Relaxed structures: RuFeSi

The amount of Co in RuFeSi was varied, by putting it in place of one Fe atom in cells of 36, 24 and 12 atoms. In each cell the atoms and the lattice relaxed.

RuFeSi (Cmcm), spin-polarized, relaxed in HSE06 (doubtful):
{"group": "Cmcm", "cell": {"a": 3.892, "b": 8.189, "c": 4.756}, "sites": [["Fe", "4a", 0, 0, 0], ["Ru", "4c", 0, 0.2977, 0.75], ["Si", "4c", 0, 0.3816, 0.25]]}

Co substituting for Fe in RuFeSi (Cmcm), 8.33% Co, spin-polarized, relaxed in PBEsol:
{"group": "C2/m", "cell": {"a": 12.358, "b": 11.382, "c": 8.15, "beta": 131.23}, "sites": [["Co", "2a", 0, 0, 0], ["Fe", "2d", 0, 0.5, 0.5], ["Fe", "4g", 0, 0.3328, 0], ["Fe", "4h", 0, 0.1667, 0.5], ["Fe", "4i", 0.2484, 0.5, 0.7477], ["Fe", "8j", 0.2498, 0.333, 0.2491], ["Ru", "4i", 0.1247, 0.5, 0.3287], ["Ru", "4i", 0.1253, 0, 0.8304], ["Ru", "8j", 0.1254, 0.3328, 0.8303], ["Ru", "8j", 0.126, 0.1665, 0.3315], ["Si", "4i", 0.1249, 0, 0.5186], ["Si", "4i", 0.125, 0.5, 0.0174], ["Si", "8j", 0.1238, 0.1655, 0.0178], ["Si", "8j", 0.1245, 0.3333, 0.5169]]}

Co substituting for Fe in RuFeSi (Cmcm), 8.33% Co, spin-polarized, relaxed in HSE06 (doubtful):
{"group": "C2/m", "cell": {"a": 12.531, "b": 11.694, "c": 8.234, "beta": 131.01}, "sites": [["Co", "2a", 0, 0, 0], ["Fe", "2d", 0, 0.5, 0.5], ["Fe", "4g", 0, 0.3366, 0], ["Fe", "4h", 0, 0.1655, 0.5], ["Fe", "4i", 0.2484, 0.5, 0.7527], ["Fe", "8j", 0.2487, 0.3345, 0.2467], ["Ru", "4i", 0.1244, 0.5, 0.9163], ["Ru", "4i", 0.1258, 0, 0.4125], ["Ru", "8j", 0.1238, 0.1674, 0.9171], ["Ru", "8j", 0.1238, 0.332, 0.4125], ["Si", "4i", 0.1216, 0, 0.7434], ["Si", "4i", 0.1314, 0.5, 0.2494], ["Si", "8j", 0.1241, 0.164, 0.2356], ["Si", "8j", 0.1258, 0.3303, 0.7379]]}

Co substituting for Fe in RuFeSi (Cmcm), 12.5% Co, spin-polarized, relaxed in PBEsol:
{"group": "C2/m", "cell": {"a": 9.297, "b": 7.587, "c": 9.378, "beta": 119.64}, "sites": [["Co", "2a", 0, 0, 0], ["Fe", "2b", 0, 0.5, 0], ["Fe", "4f", 0.25, 0.25, 0.5], ["Fe", "4h", 0, 0.2502, 0.5], ["Fe", "4i", 0.2476, 0.5, 0.9984], ["Ru", "4i", 0.0219, 0, 0.295], ["Ru", "4i", 0.0231, 0.5, 0.2954], ["Ru", "8j", 0.2287, 0.2499, 0.2051], ["Si", "4i", 0.1789, 0, 0.6073], ["Si", "4i", 0.1791, 0.5, 0.6074], ["Si", "8j", 0.0704, 0.2484, 0.8935]]}

Co substituting for Fe in RuFeSi (Cmcm), 25% Co, spin-polarized, relaxed in PBEsol:
12
Lattice="1.8922 -4.0751 0.0038 3.7843 -0.0045 4.6478 -3.7869 -0.0055 4.65" pbc="T T T"
Co 0 0 0
Fe -0.003 -0.015 2.34
Ru -0.001 -2.408 3.479
Ru 3.785 -2.407 3.469
Si -1.907 -0.874 3.507
Si 1.905 -0.873 3.504
Fe -0.001 -0.005 4.649
Si -0.016 -3.212 5.798
Si 3.797 -3.211 5.794
Ru -1.895 -1.679 5.833
Ru 1.891 -1.677 5.823
Fe 1.892 -4.07 6.961

Co substituting for Fe in RuFeSi (Cmcm), 25% Co, spin-polarized, relaxed in HSE06 (doubtful):
12
Lattice="1.9368 -4.1174 0.0436 3.8805 -0.0465 4.7443 -3.8699 -0.0479 4.7358" pbc="T T T"
Co 0 0 0
Fe -0.003 -0.039 2.38
Ru 3.871 -2.455 3.594
Ru 0.012 -2.434 3.583
Si -1.974 -0.985 3.573
Si 1.983 -0.973 3.579
Fe 0.005 -0.047 4.74
Si -0.036 -3.239 5.945
Ru -1.924 -1.757 5.93
Ru 1.935 -1.778 5.941
Si 3.921 -3.227 5.95
Fe 1.95 -4.172 7.144
